Relaxed structures: ZrC

One point defect at a time was put into ZrC: Zr interstitial; N interstitial; O interstitial. The perfect cell has 32 atoms. Its lattice was held, and the atoms relaxed.

A neutral Zr interstitial in ZrC (Fm-3m), 32-atom cell, relaxed in PBEsol (Quantum ESPRESSO):
{"group": "I-43m", "cell": {"a": 9.336}, "sites": [["C", "8c", 0.128, 0.128, 0.128], ["C", "24g", 0.1179, 0.371, 0.371], ["Zr", "2a", 0, 0, 0], ["Zr", "8c", 0.152, 0.152, 0.848], ["Zr", "24g", 0.1198, 0.1198, 0.3727]]}

A neutral N interstitial in ZrC (Fm-3m), 32-atom cell, relaxed in PBEsol (Quantum ESPRESSO):
{"group": "I4mm", "cell": {"a": 9.336, "c": 9.336}, "sites": [["C", "2a", 0, 0, 0.1858], ["C", "2a", 0, 0, 0.7494], ["C", "4b", 0, 0.5, 0.2491], ["C", "8c", 0.2478, 0.2478, 0.2504], ["C", "8d", 0, 0.2517, 0.5028], ["C", "8d", 0, 0.2526, 0.9962], ["N", "2a", 0, 0, 0.3164], ["Zr", "2a", 0, 0, 0.5254], ["Zr", "2a", 0, 0, 0.9746], ["Zr", "4b", 0, 0.5, 0.0003], ["Zr", "8c", 0.2499, 0.2499, 0.0001], ["Zr", "8d", 0, 0.2531, 0.7504], ["Zr", "8d", 0, 0.2543, 0.25]]}

A neutral O interstitial in ZrC (Fm-3m), 32-atom cell, relaxed in PBEsol (Quantum ESPRESSO):
{"group": "R3m", "cell": {"a": 13.203, "c": 8.085}, "sites": [["C", "3a", 0, 0, 0.7276], ["C", "9b", 0.0829, 0.1658, 0.4117], ["C", "9b", 0.1671, 0.3343, 0.0814], ["C", "9b", 0.1735, 0.0867, 0.0848], ["C", "18c", 0.0004, 0.2508, 0.746], ["O", "3a", 0, 0, 0.8976], ["Zr", "3a", 0, 0, 0.2478], ["Zr", "9b", 0.0892, 0.1785, 0.9122], ["Zr", "9b", 0.1672, 0.3343, 0.5793], ["Zr", "9b", 0.1693, 0.0847, 0.5748], ["Zr", "18c", 0.0012, 0.25, 0.2447]]}
